Relaxed structures: Sc2Ti2O7

Hydrostatic pressure was applied to Sc2Ti2O7. The atoms and the lattice relaxed at each pressure.

Sc2Ti2O7 (Fd-3m), unstable to distortion according to a learned potential, relaxed in PBEsol (VASP):
{"group": "Fd-3m", "origin": 2, "cell": {"a": 9.77}, "sites": [["O", "8a", 0.125, 0.125, 0.125], ["O", "48f", 0.088, 0.375, 0.875], ["Sc", "16c", 0, 0, 0], ["Ti", "16d", 0, 0, 0.5]]}

Sc2Ti2O7 (Fd-3m), unstable to distortion according to a learned potential, relaxed in OFR2 (VASP):
{"group": "Fd-3m", "origin": 2, "cell": {"a": 9.777}, "sites": [["O", "8a", 0.125, 0.125, 0.125], ["O", "48f", 0.0879, 0.375, 0.875], ["Sc", "16c", 0, 0, 0], ["Ti", "16d", 0, 0, 0.5]]}

Sc2Ti2O7 (Fd-3m), at 4 GPa, relaxed in HSE06 (VASP):
{"group": "Fd-3m", "origin": 2, "cell": {"a": 9.73}, "sites": [["O", "8a", 0.125, 0.125, 0.125], ["O", "48f", 0.0872, 0.375, 0.875], ["Sc", "16c", 0, 0, 0], ["Ti", "16d", 0, 0, 0.5]]}

Sc2Ti2O7 (Fd-3m), at 4 GPa, relaxed in PBEsol (VASP):
{"group": "Fd-3m", "origin": 2, "cell": {"a": 9.709}, "sites": [["O", "8a", 0.125, 0.125, 0.125], ["O", "48f", 0.0887, 0.375, 0.875], ["Sc", "16c", 0, 0, 0], ["Ti", "16d", 0, 0, 0.5]]}

Sc2Ti2O7 (Fd-3m), at 4 GPa, relaxed in r2SCAN (VASP):
{"group": "Fd-3m", "origin": 2, "cell": {"a": 9.759}, "sites": [["O", "8a", 0.125, 0.125, 0.125], ["O", "48f", 0.0878, 0.375, 0.875], ["Sc", "16c", 0, 0, 0], ["Ti", "16d", 0, 0, 0.5]]}

Sc2Ti2O7 (Fd-3m), at 4 GPa, relaxed in OFR2 (VASP):
{"group": "Fd-3m", "origin": 2, "cell": {"a": 9.717}, "sites": [["O", "8a", 0.125, 0.125, 0.125], ["O", "48f", 0.0886, 0.375, 0.875], ["Sc", "16c", 0, 0, 0], ["Ti", "16d", 0, 0, 0.5]]}

Sc2Ti2O7 (Fd-3m), at 8 GPa, relaxed in HSE06 (VASP):
{"group": "Fd-3m", "origin": 2, "cell": {"a": 9.674}, "sites": [["O", "8a", 0.125, 0.125, 0.125], ["O", "48f", 0.0878, 0.375, 0.875], ["Sc", "16c", 0, 0, 0], ["Ti", "16d", 0, 0, 0.5]]}

Sc2Ti2O7 (Fd-3m), at 8 GPa, relaxed in PBEsol (VASP):
{"group": "Fd-3m", "origin": 2, "cell": {"a": 9.653}, "sites": [["O", "8a", 0.125, 0.125, 0.125], ["O", "48f", 0.0894, 0.375, 0.875], ["Sc", "16c", 0, 0, 0], ["Ti", "16d", 0, 0, 0.5]]}

Sc2Ti2O7 (Fd-3m), at 8 GPa, relaxed in r2SCAN (VASP):
{"group": "Fd-3m", "origin": 2, "cell": {"a": 9.704}, "sites": [["O", "8a", 0.125, 0.125, 0.125], ["O", "48f", 0.0884, 0.375, 0.875], ["Sc", "16c", 0, 0, 0], ["Ti", "16d", 0, 0, 0.5]]}

Sc2Ti2O7 (Fd-3m), at 8 GPa, relaxed in OFR2 (VASP):
{"group": "Fd-3m", "origin": 2, "cell": {"a": 9.662}, "sites": [["O", "8a", 0.125, 0.125, 0.125], ["O", "48f", 0.0892, 0.375, 0.875], ["Sc", "16c", 0, 0, 0], ["Ti", "16d", 0, 0, 0.5]]}

Sc2Ti2O7 (Fd-3m), at 16 GPa, relaxed in HSE06 (VASP):
{"group": "Fd-3m", "origin": 2, "cell": {"a": 9.577}, "sites": [["O", "8a", 0.125, 0.125, 0.125], ["O", "48f", 0.0888, 0.375, 0.875], ["Sc", "16c", 0, 0, 0], ["Ti", "16d", 0, 0, 0.5]]}

Sc2Ti2O7 (Fd-3m), at 16 GPa, relaxed in PBEsol (VASP):
{"group": "Fd-3m", "origin": 2, "cell": {"a": 9.552}, "sites": [["O", "8a", 0.125, 0.125, 0.125], ["O", "48f", 0.0905, 0.375, 0.875], ["Sc", "16c", 0, 0, 0], ["Ti", "16d", 0, 0, 0.5]]}

Sc2Ti2O7 (Fd-3m), at 16 GPa, relaxed in r2SCAN (VASP):
{"group": "Fd-3m", "origin": 2, "cell": {"a": 9.604}, "sites": [["O", "8a", 0.125, 0.125, 0.125], ["O", "48f", 0.0895, 0.375, 0.875], ["Sc", "16c", 0, 0, 0], ["Ti", "16d", 0, 0, 0.5]]}

Sc2Ti2O7 (Fd-3m), at 16 GPa, relaxed in OFR2 (VASP):
{"group": "Fd-3m", "origin": 2, "cell": {"a": 9.562}, "sites": [["O", "8a", 0.125, 0.125, 0.125], ["O", "48f", 0.0903, 0.375, 0.875], ["Sc", "16c", 0, 0, 0], ["Ti", "16d", 0, 0, 0.5]]}
